Relaxed structures: HfTiGe

One point defect at a time was put into HfTiGe: Ti vacancy; Ge vacancy (next to 3 Hf and 6 Ti); Ge vacancy (next to 6 Hf and 3 Ti). The perfect cell has 27 atoms. Its lattice was held, and the atoms relaxed.

HfTiGe (P31m), relaxed in r2SCAN+SOC:
{"group": "P31m", "cell": {"a": 7.044, "c": 3.695}, "sites": [["Ge", "1a", 0, 0, 0.9998], ["Ge", "2b", "1/3", "2/3", 0.5002], ["Hf", "3c", 0, 0.5945, 0], ["Ti", "3c", 0, 0.2497, 0.4999]]}

A neutral Ti vacancy in HfTiGe (P31m), 27-atom cell, relaxed in r2SCAN:
26
Lattice="-3.5238 -6.1033 -3.695 -3.5238 6.1033 -3.695 7.0475 0 -3.695" pbc="T T T"
Ge -0.082 0.143 -7.509
Hf 1.448 -2.508 -7.37
Hf -2.875 0.014 -7.354
Hf 1.425 2.497 -7.354
Ge 3.409 -5.905 -7.258
Ti -0.845 -1.519 -5.62
Ti 1.738 -0.028 -5.62
Ge 0.004 -4.091 -5.548
Ge -3.507 -2.059 -5.544
Ge 3.541 -2.049 -5.548
Ti -5.246 -0.022 -5.547
Ti -0.865 1.499 -5.474
Ge -3.526 2.042 -5.542
Ge 3.537 2.008 -5.544
Ge -0.006 4.075 -5.542
Ti 2.642 4.532 -5.547
Hf -2.068 -3.598 -3.72
Hf 1.462 -2.532 -3.739
Ge 0.049 -0.085 -3.691
Hf -2.842 -0.03 -3.708
Hf 4.15 -0.008 -3.72
Hf 1.447 2.446 -3.708
Hf -2.106 3.648 -3.67
Ti -0.871 1.508 -1.929
Ti -0.855 -1.5 -1.76
Ti 1.726 -0.01 -1.76

A neutral Ti vacancy in HfTiGe (P31m), 27-atom cell, relaxed in PBEsol:
26
Lattice="-3.5042 -6.0695 -3.655 -3.5042 6.0695 -3.655 7.0084 0 -3.655" pbc="T T T"
Ge -0.087 0.15 -7.445
Hf 1.438 -2.49 -7.297
Hf -2.859 0.013 -7.281
Hf 1.418 2.482 -7.281
Ge 3.383 -5.859 -7.159
Ti -0.839 -1.515 -5.568
Ti 1.731 -0.031 -5.568
Ge 0.009 -4.068 -5.492
Ge -3.484 -2.047 -5.482
Ge 3.519 -2.041 -5.492
Ti -5.2 -0.023 -5.487
Ge -3.501 2.034 -5.481
Ge 3.514 1.994 -5.482
Ge -0.011 4.049 -5.481
Ti 2.62 4.492 -5.487
Ti -0.864 1.496 -5.416
Hf -2.049 -3.578 -3.675
Hf 1.453 -2.516 -3.698
Hf -2.822 -0.031 -3.668
Hf 4.123 -0.014 -3.675
Hf 1.438 2.429 -3.668
Ge 0.049 -0.086 -3.649
Hf -2.096 3.63 -3.627
Ti -0.869 1.506 -1.904
Ti -0.855 -1.494 -1.731
Ti 1.722 -0.006 -1.731

A neutral Ge vacancy (next to 3 Hf and 6 Ti) in HfTiGe (P31m), 27-atom cell, relaxed in r2SCAN:
{"group": "R3m", "cell": {"a": 12.207, "c": 11.085}, "sites": [["Ge", "3a", 0, 0, 0.3472], ["Ge", "3a", 0, 0, 0.986], ["Ge", "18c", 0.0013, 0.3307, 0.1666], ["Hf", "9b", 0.0472, 0.5236, 0.33], ["Hf", "9b", 0.0646, 0.5323, 0.6637], ["Hf", "9b", 0.0653, 0.5327, 0.0059], ["Ti", "9b", 0.1564, 0.0782, 0.5324], ["Ti", "9b", 0.1569, 0.0784, 0.8021], ["Ti", "9b", 0.1574, 0.0787, 0.1661]]}

A neutral Ge vacancy (next to 3 Hf and 6 Ti) in HfTiGe (P31m), 27-atom cell, relaxed in PBEsol:
{"group": "R3m", "cell": {"a": 12.139, "c": 10.965}, "sites": [["Ge", "3a", 0, 0, 0.3467], ["Ge", "3a", 0, 0, 0.9864], ["Ge", "18c", 0.0017, 0.3313, 0.1666], ["Hf", "9b", 0.0477, 0.5239, 0.3305], ["Hf", "9b", 0.0643, 0.5321, 0.6637], ["Hf", "9b", 0.0655, 0.5328, 0.0053], ["Ti", "9b", 0.1568, 0.0784, 0.5319], ["Ti", "9b", 0.1574, 0.0787, 0.8029], ["Ti", "9b", 0.159, 0.0795, 0.1659]]}

A neutral Ge vacancy (next to 6 Hf and 3 Ti) in HfTiGe (P31m), 27-atom cell, relaxed in r2SCAN:
{"group": "R3", "cell": {"a": 12.207, "c": 11.085}, "sites": [["Ge", "3a", 0, 0, 0.1669], ["Ge", "3a", 0, 0, 0.5001], ["Ge", "9b", 0.0003, 0.6662, 0.3333], ["Ge", "9b", 0.0014, 0.3342, 0.5001], ["Hf", "9b", 0.0632, 0.1995, 0.0043], ["Hf", "9b", 0.0635, 0.1997, 0.6623], ["Hf", "9b", 0.0639, 0.2001, 0.3334], ["Ti", "9b", 0.1665, 0.7508, 0.8332], ["Ti", "9b", 0.1667, 0.749, 0.1669], ["Ti", "9b", 0.1707, 0.7463, 0.4998]]}

A neutral Ge vacancy (next to 6 Hf and 3 Ti) in HfTiGe (P31m), 27-atom cell, relaxed in PBEsol:
{"group": "R3", "cell": {"a": 12.139, "c": 10.965}, "sites": [["Ge", "3a", 0, 0, 0.1679], ["Ge", "3a", 0, 0, 0.4993], ["Ge", "9b", 0.0005, 0.6658, 0.3332], ["Ge", "9b", 0.0016, 0.3343, 0.5001], ["Hf", "9b", 0.0631, 0.1987, 0.0042], ["Hf", "9b", 0.0632, 0.1992, 0.6623], ["Hf", "9b", 0.0645, 0.2007, 0.3335], ["Ti", "9b", 0.1674, 0.7511, 0.8336], ["Ti", "9b", 0.1675, 0.7495, 0.1665], ["Ti", "9b", 0.1727, 0.7462, 0.4998]]}

A neutral Ge vacancy (next to 6 Hf and 3 Ti) in HfTiGe (P31m), 27-atom cell, relaxed in r2SCAN+SOC:
{"group": "R3", "cell": {"a": 12.201, "c": 11.085}, "sites": [["Ge", "3a", 0, 0, 0.1669], ["Ge", "3a", 0, 0, 0.5], ["Ge", "9b", 0.0003, 0.6661, 0.3333], ["Ge", "9b", 0.0014, 0.3342, 0.5001], ["Hf", "9b", 0.0631, 0.1994, 0.0043], ["Hf", "9b", 0.0634, 0.1997, 0.6623], ["Hf", "9b", 0.0639, 0.2001, 0.3334], ["Ti", "9b", 0.1665, 0.7507, 0.8333], ["Ti", "9b", 0.1666, 0.7489, 0.1669], ["Ti", "9b", 0.1708, 0.7462, 0.4997]]}
